Crystal record: V2MoSi5C8 (R3m)

This crystal was derived from W2MoSi5C8 (R3m; itself made from SiC by substitution) by replacing W by V.

How was it computed?
We optimised the atoms and lattice with plane-wave r2SCAN in VASP, keeping the symmetry. For comparison we relaxed it with PBEsol (VASP) and the machine-learned potential PET-OMAD-S.

Computing times, on virtual CPUs of a shared Intel Xeon server
Method | k-points | One run
r2SCAN (VASP) | 12×12×12 | 8.8 min on 16 CPUs
PBEsol (VASP) | 12×12×12 | 6.4 min on 16 CPUs
PET-OMAD-S | n/a | under 1 s on 1 CPU
One run is the wall time to compute the 16-atom cell from scratch, at fixed geometry with those k-points, plus any analysis of its bands, orbitals and charges, which differs between methods.

The formation energy's elemental references include diamond-cubic C. The density of states is a broadened average over interpolated bands, and can be 20% or more from the value at the Fermi level itself.

Where are the atoms?
The crystal is trigonal (R3m). Its primitive cell in fractional coordinates:
a, b, c = 3.092, 3.092, 21.231 Å; α, β, γ = 94.18°, 94.18°, 60°
C 0.9653 0.9653 0.896
C 0.4702 0.4702 0.4106
C 0.0973 0.0973 0.2918
C 0.7198 0.7198 0.1594
C 0.8431 0.8431 0.5292
C 0.3472 0.3472 0.0417
C 0.259 0.259 0.777
C 0.5492 0.5492 0.6477
Si 0.8732 0.8732 0.6196
Si 0.378 0.378 0.1339
Si 0.5001 0.5001 0.5003
Si 0.2897 0.2897 0.8691
Si 0.1271 0.1271 0.3813
Mo 0.999 0.999 0.9969
V 0.5809 0.5809 0.7427
V 0.7519 0.7519 0.2557

What does the calculation predict?
Property | Method and value
Formation energy (eV/atom) | r2SCAN gives −0.052, PBEsol gives 0.050, PET-OMAD-S gives 0.036
Volume per atom (Å³) | r2SCAN gives 10.95, PBEsol gives 10.87, PET-OMAD-S gives 10.87
Bulk modulus (GPa) | PET-OMAD-S gives 209
Density of states within 0.4 eV of E_F (states/eV per atom) | r2SCAN gives 0.35, PBEsol gives 0.38

It has no band gap in r2SCAN, and the states at the Fermi level are mainly V d and Mo d.

What is known of its stability?
At 0 K, PET-OMAD-S finds no imaginary vibration in a supercell of 64 atoms.